Relaxed structures from a DFT study of interstitial Cr in HfO2 (P21/c)

They can include metastable forms and reference structures, such as a clean host or a free molecule. Learned potentials proposed many of the starting structures, and made any amorphous part.

A periodic cell (CrHf48O96, charge -2, atomic moments summing to 1.7 μB), relaxed in r2SCAN:
145
Lattice="-4.249 10.3634 -5.2171 -4.249 -10.3634 -5.2171 -6.8419 0 10.4537" pbc="T T T"
Hf -7.673 0.211 -8.891
O -8.735 -1.351 -7.701
O -6.858 -4.305 -7.034
O -6.913 0.828 -6.976
Hf -10.266 -0.215 -6.733
Hf -8.045 -2.812 -6.308
Hf -8.041 2.366 -6.302
O -6.339 -1.73 -5.988
O -6.314 3.453 -6.036
O -4.516 -9.101 -5.354
O -4.507 -3.911 -5.339
O -9.611 1.248 -5.315
O -4.505 1.251 -5.324
O -4.516 6.432 -5.335
O -9.121 -1.257 -5.118
O -7.305 -3.47 -4.409
O -7.298 1.735 -4.4
O -7.304 6.91 -4.396
Hf -5.562 -7.555 -4.141
Hf -10.684 -2.368 -4.126
Hf -5.587 -2.374 -4.124
Hf -5.571 2.806 -4.136
Hf -5.582 7.989 -4.135
Hf -8.47 -4.986 -3.699
Hf -3.37 -4.942 -3.69
Hf -8.475 0.211 -3.688
Hf -3.363 0.215 -3.693
Hf -8.47 5.39 -3.692
Hf -3.335 5.423 -3.715
O -6.745 -6.068 -3.425
O -11.873 -0.873 -3.438
O -6.741 -0.856 -3.423
O -6.744 4.32 -3.425
O -4.996 -8.999 -2.692
O -10.042 -3.878 -2.741
O -4.937 -3.843 -2.721
O -10.021 1.333 -2.713
O -4.923 1.335 -2.724
O -4.921 6.509 -2.733
O -9.511 -1.375 -2.553
O -4.43 -6.507 -2.495
O -4.439 -1.334 -2.486
O -9.546 3.843 -2.493
O -4.441 3.841 -2.494
O -7.707 -4.361 -1.828
O -2.633 -4.3 -1.78
O -12.832 0.906 -1.802
O -7.722 0.85 -1.798
O -2.616 0.868 -1.806
O -7.728 6.043 -1.796
Hf -6.005 -5.418 -1.523
Hf -11.113 -0.253 -1.499
Hf -6.011 -0.224 -1.52
Hf -6.008 4.954 -1.528
Hf -8.884 -2.834 -1.118
Hf -3.803 -2.802 -1.073
Hf -8.916 2.35 -1.057
Hf -3.783 2.375 -1.086
Hf -8.903 7.559 -1.078
O -12.211 -1.92 -0.966
O -7.181 -6.92 -0.801
O -7.109 -1.789 -0.848
O -2.092 -1.716 -0.806
O -7.18 3.442 -0.822
O -2.07 3.468 -0.821
O -7.184 8.632 -0.807
O -10.428 -3.974 -0.128
O -5.34 -3.954 -0.113
O -5.353 1.248 -0.117
O -10.512 1.301 -0.092
O -5.356 6.43 -0.128
O -9.722 -1.356 0.031
O -9.985 -6.465 0.133
O -4.871 -6.455 0.121
O -4.864 -1.256 0.131
O -4.878 3.914 0.114
O -9.942 3.972 0.096
O -8.157 -8.647 0.808
O -13.271 -3.465 0.787
O -8.111 -3.523 0.782
O -8.164 1.703 0.797
O -3.046 1.725 0.804
O -8.158 6.902 0.813
Cr -12.036 0.391 0.873
Hf -11.483 -2.284 0.982
O -13.4 1.931 0.954
Hf -6.437 -7.568 1.1
Hf -6.449 -2.383 1.082
Hf -6.467 2.784 1.077
Hf -11.55 2.934 1.106
Hf -9.333 -4.959 1.524
Hf -9.408 0.155 1.519
Hf -4.223 0.217 1.526
Hf -9.325 5.407 1.532
O -7.616 -6.071 1.818
O -7.621 -0.928 1.824
O -2.507 -0.86 1.798
O -7.613 4.301 1.795
O -12.725 4.423 1.833
O -12.876 -1.032 1.908
O -5.78 -3.851 2.497
O -10.87 -3.845 2.498
O -5.8 1.324 2.491
O -10.943 1.38 2.529
O -10.897 6.534 2.507
O -10.414 -6.526 2.743
O -5.295 -1.34 2.734
O -5.306 3.828 2.729
O -10.416 3.876 2.744
O -10.414 9.039 2.736
O -10.399 -1.337 2.8
O -8.568 -4.301 3.416
O -8.602 0.864 3.421
O -3.498 0.857 3.424
O -8.614 5.976 3.426
Hf -11.977 -5.382 3.692
Hf -6.858 -5.389 3.688
Hf -12.01 -0.24 3.729
Hf -6.895 -0.226 3.682
Hf -6.872 4.948 3.699
Hf -11.995 4.984 3.722
Hf -9.773 -2.815 4.136
Hf -9.77 2.363 4.133
Hf -4.66 2.364 4.141
Hf -9.747 7.538 4.139
Hf -9.767 -7.978 4.156
O -8.047 -6.876 4.428
O -8.053 -1.72 4.433
O -8.041 3.435 4.416
O -6.232 -3.906 5.108
O -6.224 1.246 5.108
O -10.863 -6.403 5.339
O -5.74 -1.258 5.339
O -10.881 9.088 5.333
O -10.867 -1.257 5.368
O -10.846 3.925 5.35
O -9.041 -3.436 6.047
O -9.031 1.717 6.034
Hf -7.307 -2.366 6.313
Hf -7.306 2.794 6.314
Hf -5.077 0.213 6.756
O -8.484 -0.866 7.038
O -8.471 4.31 7.026
O -6.662 1.332 7.721
Hf -7.733 -0.224 8.929

A periodic cell (CrHf48O96, charge -1, atomic moments summing to 1 μB), relaxed in r2SCAN:
145
Lattice="-4.249 10.3634 -5.2171 -4.249 -10.3634 -5.2171 -6.8419 0 10.4537" pbc="T T T"
Hf -7.737 0.178 -8.91
O -8.745 -1.362 -7.706
O -6.848 -4.307 -7.04
O -6.904 0.847 -7
Hf -10.274 -0.211 -6.737
Hf -8.031 -2.814 -6.322
Hf -8.036 2.373 -6.315
O -6.318 -1.732 -6.034
O -6.307 3.462 -6.039
O -4.619 -9.067 -5.308
O -4.489 -3.918 -5.345
O -9.598 1.251 -5.329
O -4.487 1.257 -5.338
O -4.494 6.426 -5.334
O -9.11 -1.254 -5.144
O -7.298 -3.458 -4.418
O -7.274 1.738 -4.423
O -7.325 6.884 -4.418
Hf -10.655 -2.405 -4.169
Hf -5.582 -7.553 -4.131
Hf -5.568 -2.382 -4.146
Hf -5.557 2.816 -4.142
Hf -5.629 7.967 -4.121
Hf -8.461 -4.981 -3.7
Hf -3.349 -4.957 -3.702
Hf -8.418 0.212 -3.741
Hf -3.349 0.215 -3.693
Hf -8.484 5.384 -3.691
Hf -3.326 5.421 -3.713
O -6.705 -0.847 -3.45
O -6.752 -6.05 -3.416
O -11.831 -0.901 -3.441
O -6.753 4.307 -3.42
O -9.966 1.339 -2.757
O -5.01 -8.989 -2.686
O -10.041 -3.882 -2.741
O -4.927 -3.849 -2.736
O -4.916 1.338 -2.732
O -4.92 6.497 -2.735
O -9.422 -1.414 -2.602
O -4.422 -6.503 -2.498
O -4.431 -1.339 -2.504
O -9.554 3.841 -2.485
O -4.436 3.848 -2.5
O -7.712 -4.355 -1.82
O -2.619 -4.309 -1.802
O -7.719 0.844 -1.808
O -12.693 0.908 -1.774
O -2.612 0.873 -1.807
O -7.724 6.048 -1.809
Hf -10.931 -0.237 -1.666
Hf -6.002 -5.411 -1.527
Hf -5.999 -0.225 -1.527
Hf -6.005 4.957 -1.538
Hf -8.874 -2.842 -1.112
Hf -3.806 -2.812 -1.093
Hf -8.886 2.366 -1.075
Hf -3.785 2.375 -1.085
Hf -8.908 7.553 -1.087
O -7.183 -6.917 -0.8
O -7.123 -1.774 -0.845
O -12.3 -1.65 -0.79
O -2.118 -1.724 -0.817
O -7.183 3.454 -0.81
O -2.086 3.484 -0.813
O -7.184 8.624 -0.821
O -10.457 -3.941 -0.117
O -5.364 -3.948 -0.118
O -10.502 1.285 -0.111
O -5.37 1.252 -0.121
O -5.348 6.433 -0.135
O -10.474 6.453 -0.105
O -9.771 -1.318 0.019
O -9.978 -6.451 0.132
O -4.872 -6.452 0.118
O -4.869 -1.258 0.122
O -4.888 3.922 0.114
O -9.959 3.961 0.117
Cr -12.499 0.181 0.157
O -8.147 -8.661 0.818
O -8.133 -3.503 0.794
O -13.249 -3.429 0.808
O -8.175 1.714 0.801
O -3.08 1.743 0.815
O -8.143 6.89 0.791
O -13.313 1.845 0.94
Hf -11.474 -2.314 1.042
Hf -6.439 -7.558 1.086
Hf -6.451 -2.377 1.08
Hf -6.459 2.798 1.088
Hf -11.523 2.868 1.113
Hf -9.333 -4.969 1.538
Hf -9.398 0.181 1.496
Hf -4.235 0.222 1.521
Hf -9.324 5.422 1.538
O -7.615 -6.067 1.822
O -7.629 -0.888 1.801
O -2.523 -0.857 1.798
O -7.623 4.306 1.814
O -12.698 4.379 1.812
O -12.818 -0.894 1.851
O -5.786 -3.851 2.496
O -10.874 -3.836 2.504
O -10.935 1.346 2.509
O -5.808 1.333 2.497
O -10.894 6.537 2.514
O -10.418 -6.54 2.743
O -10.42 -1.317 2.722
O -5.315 -1.337 2.731
O -5.308 3.834 2.731
O -10.402 3.861 2.741
O -10.389 9.042 2.748
O -8.578 -4.308 3.426
O -8.604 0.869 3.403
O -3.509 0.855 3.428
O -8.574 6.083 3.422
Hf -11.971 -5.402 3.697
Hf -6.875 -5.404 3.707
Hf -12.015 -0.205 3.714
Hf -6.891 -0.215 3.683
Hf -11.985 4.977 3.712
Hf -6.874 4.961 3.703
Hf -9.768 -2.806 4.132
Hf -9.757 2.367 4.141
Hf -4.661 2.367 4.143
Hf -9.777 -8.026 4.199
Hf -9.773 7.575 4.171
O -8.048 -6.896 4.446
O -8.049 -1.714 4.424
O -8.039 3.454 4.427
O -6.219 1.247 5.122
O -10.854 -6.425 5.345
O -10.85 -1.253 5.338
O -10.835 3.927 5.349
O -5.728 -1.252 5.351
O -10.982 9.037 5.362
O -9.03 -3.44 6.034
O -9.009 1.713 6.035
Hf -7.303 -2.366 6.316
Hf -7.288 2.797 6.327
Hf -5.064 0.196 6.764
O -8.467 -0.865 7.045
O -8.465 4.313 7.022
O -6.613 1.31 7.75
Hf -7.73 -0.221 8.951

A periodic cell (CrHf48O96, charge +1, atomic moments summing to 2.6 μB), relaxed in r2SCAN:
145
Lattice="-4.249 10.3634 -5.2171 -4.249 -10.3634 -5.2171 -6.8419 0 10.4537" pbc="T T T"
Hf -7.785 0.198 -8.798
O -8.731 -1.339 -7.682
O -6.863 -4.308 -7.023
O -6.898 0.857 -6.998
Hf -10.302 -0.215 -6.7
Hf -8.037 -2.811 -6.292
Hf -8.047 2.394 -6.287
O -6.315 -1.723 -6.045
O -6.318 3.462 -6.024
O -4.524 -9.097 -5.306
O -4.489 -3.923 -5.338
O -9.604 1.255 -5.317
O -4.495 1.255 -5.341
O -4.497 6.424 -5.328
O -9.122 -1.255 -5.109
O -7.294 -3.453 -4.408
O -7.282 1.739 -4.408
O -7.312 6.896 -4.41
Hf -5.6 -7.541 -4.125
Hf -10.676 -2.399 -4.141
Hf -5.567 -2.378 -4.139
Hf -5.566 2.818 -4.128
Hf -5.615 7.975 -4.123
Hf -8.471 -4.965 -3.687
Hf -3.354 -4.958 -3.688
Hf -8.421 0.216 -3.726
Hf -3.355 0.215 -3.689
Hf -8.475 5.393 -3.682
Hf -3.356 5.399 -3.695
O -6.755 -6.04 -3.408
O -11.831 -0.866 -3.421
O -6.718 -0.855 -3.434
O -6.751 4.314 -3.41
O -5.013 -8.982 -2.675
O -10.044 -3.862 -2.713
O -4.927 -3.845 -2.725
O -9.996 1.335 -2.743
O -4.919 1.34 -2.724
O -4.923 6.518 -2.72
O -4.434 -6.504 -2.493
O -9.462 -1.386 -2.537
O -4.432 -1.337 -2.493
O -9.556 3.842 -2.483
O -4.435 3.853 -2.491
O -7.724 -4.327 -1.796
O -2.614 -4.311 -1.804
O -7.725 0.854 -1.8
O -2.613 0.875 -1.798
O -7.729 6.049 -1.796
O -12.811 0.869 -1.747
Hf -10.936 -0.206 -1.64
Hf -6.006 -5.401 -1.517
Hf -6 -0.218 -1.52
Hf -6.006 4.968 -1.523
Hf -8.876 -2.825 -1.08
Hf -3.8 -2.811 -1.086
Hf -8.87 2.386 -1.078
Hf -3.794 2.377 -1.08
Hf -8.911 7.545 -1.076
O -7.187 -6.909 -0.794
O -12.295 -1.716 -0.807
O -7.167 -1.733 -0.807
O -2.091 -1.725 -0.804
O -7.172 3.465 -0.794
O -2.077 3.468 -0.803
O -7.194 8.625 -0.797
O -10.469 -3.928 -0.1
O -5.365 -3.932 -0.11
O -10.436 1.281 -0.119
O -5.361 1.256 -0.111
O -10.477 6.443 -0.099
O -5.357 6.438 -0.11
Cr -12.752 0.021 0.031
O -9.989 -6.44 0.135
O -4.872 -6.44 0.121
O -9.951 -1.268 0.097
O -4.871 -1.256 0.125
O -9.98 3.941 0.124
O -4.869 3.93 0.124
O -8.162 -8.645 0.842
O -13.26 -3.455 0.82
O -8.152 -3.469 0.815
O -8.146 1.724 0.817
O -3.063 1.732 0.819
O -8.157 6.899 0.815
O -13.283 1.74 0.857
Hf -6.441 -7.553 1.086
Hf -11.502 -2.439 1.097
Hf -6.435 -2.377 1.094
Hf -11.523 2.838 1.106
Hf -6.433 2.811 1.099
Hf -9.316 -4.974 1.539
Hf -9.321 0.216 1.524
Hf -4.231 0.219 1.532
Hf -9.328 5.406 1.538
O -7.614 -6.056 1.819
O -12.753 -0.866 1.788
O -7.616 -0.874 1.811
O -2.508 -0.855 1.813
O -12.725 4.32 1.817
O -7.618 4.311 1.819
O -10.893 -3.859 2.51
O -5.794 -3.853 2.504
O -10.913 1.328 2.494
O -5.799 1.336 2.507
O -10.904 6.521 2.514
O -10.426 -6.505 2.74
O -10.438 -1.341 2.719
O -5.312 -1.339 2.738
O -10.415 3.846 2.737
O -5.303 3.843 2.739
O -10.407 9.038 2.76
O -8.591 -4.314 3.431
O -8.6 0.862 3.421
O -3.511 0.856 3.445
O -8.591 6.056 3.432
Hf -12.002 -5.391 3.712
Hf -6.872 -5.399 3.709
Hf -11.987 -0.203 3.717
Hf -6.874 -0.215 3.704
Hf -11.993 4.961 3.713
Hf -6.875 4.958 3.702
Hf -9.76 -2.803 4.15
Hf -9.763 2.371 4.147
Hf -9.796 7.533 4.149
Hf -9.815 -7.925 4.153
Hf -4.663 2.376 4.153
O -8.058 -6.906 4.431
O -8.047 -1.718 4.429
O -8.046 3.452 4.426
O -6.223 1.25 5.127
O -10.852 -6.435 5.349
O -10.848 -1.249 5.341
O -10.843 3.922 5.35
O -5.735 -1.254 5.357
O -10.905 9.076 5.372
O -9.027 -3.45 6.042
O -9.024 1.717 6.038
Hf -7.309 -2.371 6.322
Hf -7.311 2.803 6.318
Hf -5.087 0.203 6.755
O -8.472 -0.862 7.047
O -8.479 4.314 7.036
O -6.629 1.342 7.747
Hf -7.753 -0.219 8.946

A periodic cell (CrHf48O96, charge +3, atomic moments summing to 2.7 μB), relaxed in r2SCAN:
145
Lattice="-4.249 10.3634 -5.2171 -4.249 -10.3634 -5.2171 -6.8419 0 10.4537" pbc="T T T"
Hf -7.873 0.247 -8.726
O -8.725 -1.319 -7.694
O -6.858 -4.296 -7.036
O -6.918 0.87 -6.993
Hf -10.338 -0.218 -6.679
Hf -8.022 -2.803 -6.293
Hf -8.051 2.432 -6.258
O -6.31 -1.715 -6.07
O -6.314 3.474 -6.019
O -4.545 -9.067 -5.286
O -4.495 -3.923 -5.335
O -9.603 1.253 -5.295
O -4.501 1.265 -5.325
O -4.467 6.484 -5.337
O -9.126 -1.257 -5.131
O -7.296 -3.448 -4.414
O -7.279 1.762 -4.397
O -7.287 6.924 -4.39
Hf -10.669 -2.452 -4.186
Hf -5.631 -7.526 -4.139
Hf -5.556 -2.385 -4.145
Hf -5.549 2.831 -4.125
Hf -5.603 7.985 -4.128
Hf -8.382 0.213 -3.756
Hf -8.474 -4.978 -3.692
Hf -3.37 -4.955 -3.684
Hf -3.355 0.219 -3.686
Hf -8.468 5.399 -3.684
Hf -3.341 5.417 -3.701
O -6.692 -0.843 -3.457
O -6.758 -6.031 -3.41
O -11.828 -0.903 -3.427
O -6.742 4.327 -3.419
O -10.043 -3.877 -2.715
O -4.924 -3.84 -2.719
O -10.007 1.316 -2.705
O -4.921 1.346 -2.713
O -4.918 6.532 -2.726
O -5.043 -8.968 -2.647
O -9.424 -1.42 -2.584
O -4.437 -6.502 -2.499
O -4.416 -1.335 -2.491
O -9.557 3.839 -2.493
O -4.428 3.865 -2.496
O -7.723 -4.354 -1.798
O -2.607 -4.296 -1.8
Hf -10.853 -0.29 -1.757
O -7.744 0.826 -1.806
O -2.61 0.881 -1.796
O -7.731 6.034 -1.795
O -12.847 0.815 -1.711
Hf -6.001 -5.398 -1.516
Hf -5.993 -0.225 -1.522
Hf -5.994 4.98 -1.543
Hf -8.843 -2.852 -1.07
Hf -3.779 -2.795 -1.083
Hf -8.828 2.415 -1.113
Hf -3.811 2.377 -1.082
Hf -8.929 7.525 -1.084
O -7.186 -6.921 -0.79
O -7.142 -1.754 -0.819
O -2.012 -1.721 -0.789
O -12.263 -1.609 -0.771
O -7.173 3.433 -0.838
O -2.097 3.483 -0.803
O -7.203 8.602 -0.813
O -10.47 -3.934 -0.096
O -5.331 -3.925 -0.11
O -5.391 1.249 -0.108
O -10.475 6.394 -0.094
O -5.348 6.431 -0.121
Cr -12.633 0.094 0.05
O -10.847 1.017 -0.013
O -9.987 -6.445 0.126
O -4.878 -6.436 0.123
O -9.905 -1.315 0.067
O -4.853 -1.255 0.122
O -10.008 3.85 0.121
O -4.913 3.916 0.123
O -8.132 -3.496 0.81
O -13.234 -3.429 0.803
O -8.292 1.714 0.763
O -3.086 1.742 0.82
O -8.156 6.872 0.799
O -8.161 -8.668 0.857
O -13.327 1.674 0.851
Hf -6.453 -7.561 1.081
Hf -11.473 -2.465 1.102
Hf -6.422 -2.385 1.092
Hf -6.458 2.784 1.097
Hf -11.551 2.852 1.148
Hf -9.315 -4.986 1.539
Hf -4.238 0.216 1.53
Hf -9.334 5.391 1.536
Hf -9.342 0.161 1.563
O -12.724 -0.785 1.741
O -7.628 -6.081 1.832
O -7.625 -0.888 1.81
O -2.484 -0.83 1.807
O -12.752 4.298 1.836
O -7.637 4.28 1.807
O -10.886 -3.86 2.515
O -5.797 -3.866 2.505
O -5.828 1.327 2.497
O -10.922 1.352 2.539
O -10.898 6.518 2.515
O -10.436 -6.504 2.732
O -10.46 -1.346 2.714
O -5.313 -1.349 2.73
O -5.317 3.826 2.724
O -10.422 3.861 2.737
O -10.4 9.029 2.741
O -8.593 -4.328 3.433
O -8.606 0.85 3.42
O -8.564 6.092 3.409
O -3.539 0.842 3.455
Hf -12.01 -5.383 3.708
Hf -6.891 -5.423 3.707
Hf -11.983 -0.178 3.735
Hf -6.874 -0.227 3.705
Hf -11.991 4.981 3.72
Hf -6.869 4.953 3.692
Hf -9.846 -7.899 4.137
Hf -9.777 7.542 4.128
Hf -9.757 -2.816 4.16
Hf -9.764 2.376 4.15
Hf -4.674 2.376 4.155
O -8.047 -1.732 4.427
O -8.049 3.457 4.418
O -8.086 -6.926 4.455
O -6.226 1.239 5.129
O -10.858 -6.433 5.341
O -10.845 -1.244 5.335
O -10.844 3.955 5.344
O -10.712 9.216 5.346
O -5.735 -1.271 5.352
O -9.029 -3.458 6.043
O -9.027 1.725 6.036
Hf -7.316 -2.378 6.321
Hf -7.32 2.811 6.304
Hf -5.105 0.186 6.742
O -8.465 -0.857 7.046
O -8.477 4.327 7.028
O -6.623 1.347 7.745
Hf -7.739 -0.188 8.927

A periodic cell (CrHf24O48, charge +6), relaxed in HSE06:
73
Lattice="5.9776 -5.1817 -5.2301 5.9776 5.1817 -5.2301 3.3847 0 10.4407" pbc="T T T"
O 8.439 0.92 -6.985
Hf 10.081 -0.238 -6.7
O 8.996 -1.828 -5.983
O 10.865 1.219 -5.308
O 6.239 -1.224 -5.181
O 11.331 -1.338 -5.126
O 6.23 3.977 -5.108
O 8.03 -3.63 -4.436
O 8.11 1.854 -4.448
Hf 9.926 2.664 -4.149
Hf 9.869 -2.256 -4.038
Hf 7.007 0.27 -3.797
Hf 12.055 0.187 -3.687
Hf 6.504 -4.998 -3.567
O 8.661 -0.83 -3.475
O 5.168 -3.827 -2.654
O 5.994 -1.445 -2.678
O 5.33 1.314 -2.69
O 10.455 1.319 -2.714
O 10.94 -1.306 -2.487
O 5.723 3.84 -2.486
O 7.615 -4.384 -1.925
O 7.611 0.835 -1.862
Hf 4.621 -0.36 -1.844
O 12.774 0.898 -1.847
Hf 9.354 -0.207 -1.496
Hf 14.445 -0.209 -1.546
O 2.429 0.743 -1.515
Hf 6.597 2.455 -1.159
Hf 6.535 -2.862 -1.072
O 8.234 3.457 -0.951
O 8.227 -1.773 -0.847
O 3.016 -1.351 -0.692
O 9.954 1.262 -0.116
O 5.456 -1.331 0.001
O 4.42 0.908 0.02
O 10.496 -1.255 0.112
Cr 2.887 0.262 0.069
O 7.019 1.715 0.699
O 7.254 -3.525 0.752
O 12.277 1.72 0.755
Hf 8.935 -2.382 1.064
Hf 8.891 2.77 1.065
O 2.664 -0.669 1.506
Hf 11.111 0.234 1.502
Hf 6.085 0.134 1.598
O 7.739 -0.898 1.815
O 12.827 -0.849 1.833
O 7.753 4.269 1.799
O 9.649 -3.839 2.505
O 4.44 1.372 2.508
O 9.512 1.362 2.494
O 4.837 -1.322 2.662
O 10.022 -1.285 2.685
O 10.062 3.854 2.709
O 6.736 0.869 3.414
Hf 8.458 -0.169 3.696
Hf 3.424 -0.117 3.719
Hf 5.568 -2.817 4.123
Hf 10.564 -2.635 4.07
Hf 10.603 2.398 4.109
Hf 5.59 2.408 4.159
O 7.263 -1.683 4.411
O 7.314 3.449 4.444
O 9.115 -3.884 5.133
O 4.035 1.242 5.121
O 9.152 1.296 5.121
O 4.467 -1.26 5.325
O 6.307 1.678 6.116
Hf 8.008 -2.418 6.201
Hf 7.966 2.792 6.302
Hf 5.09 0.14 6.706
O 6.866 -0.92 7.091

A periodic cell (CrHf24O48, charge +5, net moment 1 μB), relaxed in HSE06:
73
Lattice="5.9776 -5.1817 -5.2301 5.9776 5.1817 -5.2301 3.3847 0 10.4407" pbc="T T T"
O 8.452 0.895 -6.979
Hf 10.106 -0.242 -6.7
Hf 7.286 2.414 -6.327
O 9.011 -1.827 -6.021
O 10.891 1.21 -5.304
O 6.241 -1.211 -5.167
O 11.336 -1.345 -5.131
O 6.298 4.022 -5.122
O 8.054 -3.558 -4.396
O 8.122 1.841 -4.427
Hf 9.936 2.675 -4.17
Hf 9.847 -2.303 -4.062
Hf 7.009 0.27 -3.779
Hf 12.051 0.175 -3.684
Hf 6.529 -4.944 -3.563
O 8.676 -0.823 -3.483
O 5.346 1.327 -2.684
O 10.469 1.316 -2.716
O 5.178 -3.801 -2.642
O 6.002 -1.433 -2.645
O 10.95 -1.325 -2.49
O 5.755 3.856 -2.495
O 7.618 -4.392 -1.887
Hf 4.627 -0.351 -1.773
O 7.619 0.827 -1.838
O 12.773 0.881 -1.828
Hf 9.371 -0.21 -1.508
Hf 14.464 -0.202 -1.546
O 2.376 0.679 -1.517
Hf 6.552 -2.856 -1.054
Hf 6.59 2.454 -1.148
O 8.241 3.45 -0.939
O 8.253 -1.781 -0.842
O 3.126 -1.5 -0.749
O 9.971 1.262 -0.119
O 5.512 -1.319 0.034
O 4.411 0.938 0.018
O 10.513 -1.248 0.117
Cr 2.81 0.195 0.059
O 7.038 1.727 0.714
O 7.262 -3.514 0.784
O 12.273 1.753 0.779
Hf 8.945 -2.37 1.081
Hf 8.909 2.773 1.068
O 2.651 -0.704 1.512
Hf 11.129 0.234 1.508
Hf 6.067 0.153 1.585
O 7.752 -0.872 1.81
O 12.866 -0.825 1.813
O 7.767 4.276 1.799
O 9.649 -3.831 2.518
O 4.451 1.361 2.533
O 9.538 1.364 2.492
O 4.845 -1.326 2.666
O 10.04 -1.287 2.697
O 10.076 3.852 2.699
O 6.749 0.876 3.423
Hf 8.476 -0.155 3.691
Hf 3.432 -0.122 3.728
Hf 5.582 -2.815 4.123
Hf 10.579 -2.646 4.106
Hf 5.605 2.412 4.166
O 7.281 -1.683 4.401
O 7.35 3.447 4.443
O 9.1 -3.868 5.145
O 4.051 1.245 5.134
O 9.178 1.317 5.12
O 4.484 -1.252 5.326
O 6.321 1.711 6.132
Hf 8.005 -2.382 6.22
Hf 8.001 2.797 6.303
Hf 5.114 0.153 6.716
O 6.907 -0.855 7.075

A periodic cell (CrHf24O48, charge +4, net moment 2 μB), relaxed in HSE06:
73
Lattice="5.9776 -5.1817 -5.2301 5.9776 5.1817 -5.2301 3.3847 0 10.4407" pbc="T T T"
O 8.461 0.896 -6.995
Hf 10.122 -0.233 -6.705
Hf 7.3 2.411 -6.324
O 9.014 -1.792 -6.018
O 10.879 1.219 -5.303
O 6.247 -1.222 -5.168
O 11.338 -1.334 -5.124
O 6.297 4.011 -5.117
O 8.044 -3.522 -4.39
O 8.113 1.81 -4.428
Hf 9.905 2.704 -4.158
Hf 9.829 -2.308 -4.072
Hf 6.989 0.257 -3.773
Hf 12.041 0.183 -3.686
Hf 6.586 -4.955 -3.552
O 8.664 -0.825 -3.468
O 5.202 -3.806 -2.651
O 5.349 1.332 -2.705
O 10.459 1.32 -2.713
O 5.969 -1.42 -2.633
O 10.944 -1.327 -2.491
O 5.76 3.852 -2.489
O 7.604 -4.389 -1.83
Hf 4.561 -0.326 -1.783
O 7.612 0.827 -1.827
O 12.762 0.867 -1.819
O 2.444 0.724 -1.589
Hf 9.365 -0.21 -1.51
Hf 14.466 -0.204 -1.546
Hf 6.566 2.436 -1.13
Hf 6.528 -2.842 -1.049
O 8.228 3.435 -0.926
O 8.241 -1.776 -0.839
O 3.12 -1.544 -0.763
O 9.974 1.26 -0.116
O 5.488 -1.307 0.041
O 4.476 0.989 0.003
O 10.51 -1.249 0.112
Cr 2.842 0.194 0.07
O 7.057 1.735 0.735
O 7.237 -3.487 0.806
O 12.282 1.747 0.779
Hf 8.937 -2.37 1.08
Hf 8.91 2.779 1.068
Hf 11.131 0.231 1.508
O 2.636 -0.746 1.577
Hf 6.053 0.162 1.572
O 7.757 -0.856 1.795
O 12.868 -0.829 1.807
O 7.767 4.289 1.791
O 9.629 -3.833 2.515
O 4.446 1.358 2.536
O 9.544 1.362 2.489
O 4.872 -1.33 2.679
O 10.048 -1.298 2.696
O 10.073 3.851 2.701
O 6.749 0.869 3.423
Hf 8.48 -0.167 3.685
Hf 3.417 -0.14 3.718
Hf 5.585 -2.813 4.126
Hf 10.609 -2.684 4.105
Hf 5.599 2.4 4.163
O 7.3 -1.707 4.381
O 7.348 3.444 4.431
O 9.109 -3.887 5.141
O 4.043 1.242 5.134
O 9.174 1.309 5.111
O 4.485 -1.251 5.328
O 6.322 1.721 6.115
Hf 8.025 -2.391 6.218
Hf 8.011 2.803 6.295
Hf 5.124 0.168 6.732
O 6.91 -0.86 7.021

A periodic cell (CrHf24O48, charge +3, net moment 3 μB), relaxed in HSE06:
73
Lattice="5.9776 -5.1817 -5.2301 5.9776 5.1817 -5.2301 3.3847 0 10.4407" pbc="T T T"
O 8.467 0.889 -7.009
Hf 10.13 -0.233 -6.7
Hf 7.252 -2.721 -6.338
Hf 7.306 2.397 -6.335
O 9 -1.755 -6.005
O 10.866 1.221 -5.297
O 6.248 -1.223 -5.168
O 11.332 -1.33 -5.117
O 6.373 4.037 -5.12
O 8.012 -3.513 -4.39
O 8.115 1.783 -4.439
Hf 9.808 -2.356 -4.095
Hf 9.878 2.731 -4.132
Hf 6.988 0.241 -3.771
Hf 12.028 0.182 -3.688
Hf 6.633 -4.95 -3.515
O 8.658 -0.848 -3.452
O 5.374 1.343 -2.741
O 10.45 1.321 -2.711
O 5.214 -3.802 -2.646
O 5.944 -1.398 -2.616
O 10.939 -1.338 -2.498
O 5.762 3.851 -2.477
O 7.594 -4.37 -1.777
Hf 4.52 -0.263 -1.779
O 7.615 0.829 -1.82
O 12.751 0.854 -1.813
O 2.526 0.818 -1.718
Hf 9.363 -0.217 -1.513
Hf 14.475 -0.19 -1.549
Hf 6.534 2.41 -1.104
Hf 6.497 -2.817 -1.036
O 8.204 3.427 -0.892
O 8.224 -1.765 -0.829
O 3.113 -1.592 -0.791
O 9.981 1.257 -0.116
Cr 2.738 0.099 0.037
O 4.526 1.022 -0.028
O 5.456 -1.305 0.055
O 10.51 -1.251 0.106
O 7.214 -3.47 0.825
O 7.078 1.735 0.757
O 12.29 1.745 0.788
Hf 8.926 -2.369 1.079
Hf 8.911 2.785 1.07
Hf 6.019 0.17 1.547
Hf 11.135 0.225 1.504
O 2.647 -0.784 1.715
O 7.752 -0.846 1.784
O 12.872 -0.836 1.804
O 7.766 4.3 1.79
O 9.604 -3.834 2.509
O 4.444 1.347 2.54
O 9.553 1.356 2.483
O 4.915 -1.34 2.702
O 10.051 -1.31 2.695
O 10.074 3.853 2.699
O 6.753 0.873 3.412
Hf 3.403 -0.17 3.706
Hf 8.476 -0.177 3.673
Hf 5.593 -2.814 4.133
Hf 5.606 2.393 4.153
O 7.31 -1.716 4.377
O 7.375 3.45 4.425
O 9.102 -3.892 5.138
O 4.048 1.25 5.131
O 9.174 1.31 5.094
O 4.486 -1.25 5.332
O 6.344 1.733 6.078
Hf 8.041 -2.387 6.226
Hf 8.028 2.813 6.285
Hf 5.143 0.195 6.744
O 6.917 -0.853 6.992
